Crystal record: KCd2BO3F2 (R32)

KCd2BO3F2 was built from KBe2BO3F2 (R32) by replacing Be by Cd.

How was it computed?
Structure relaxed by PBEsol in the program VASP. Also run on that structure: r2SCAN+D3(BJ) (VASP). Relaxed separately: the machine-learned potential SevenNet-l3i5.

Computing times, on virtual CPUs of a shared Intel Xeon server
Method | k-points | One run
PBEsol (VASP) | 6×6×6 | 3.6 min on 1 CPU
r2SCAN+D3(BJ) (VASP) | 6×6×6 | 8.3 min on 2 CPUs
SevenNet-l3i5 | n/a | under 1 s on 1 CPU
One run is the wall time to compute the 9-atom cell from scratch, at fixed geometry with those k-points, plus any analysis of its bands, orbitals and charges, which differs between methods.

A machine-learned potential finds that this structure, once disturbed, distorts and gains at least 30 meV per atom.

Where are the atoms?
data_KCd2BO3F2
_symmetry_space_group_name_H-M 'R32'
_symmetry_Int_Tables_number 155
_cell_length_a 5.168
_cell_length_b 5.168
_cell_length_c 22.997
_cell_angle_alpha 90
_cell_angle_beta 90
_cell_angle_gamma 120
loop_
_atom_site_label
_atom_site_fract_x
_atom_site_fract_y
_atom_site_fract_z
Cd1 0 0 0.2098
B1 0 0 0.5
O1 0 0.7337 0.5
F1 0 0 0.3006
K1 0 0 0

K has 6 F at 3.08 Å; Cd has 1 F at 2.09 and 3 O at 2.16 Å; B has 3 O at 1.38 Å.

What is known of its stability?
At 0 K, PBEsol finds it unstable, with imaginary vibration at the zone centre (down to 80i cm⁻¹).

What does the calculation predict?
Band gap (eV): PBEsol gives 2.20, r2SCAN+D3(BJ) gives 2.65
Formation energy (eV/atom): PBEsol gives −1.929, SevenNet-l3i5 gives −1.963
Volume per atom (Å³): PBEsol gives 19.70, SevenNet-l3i5 gives 21.05
Harmonic-mean electron mass (m_e): PBEsol gives 0.553
Harmonic-mean hole mass (m_e): PBEsol gives 2.18
Mean electronic permittivity: PBEsol gives 2.39
Highest TO phonon at Γ (cm⁻¹): PBEsol gives 1245, SevenNet-l3i5 gives 1201

In PBEsol the gap is indirect; the valence edge is mainly O p.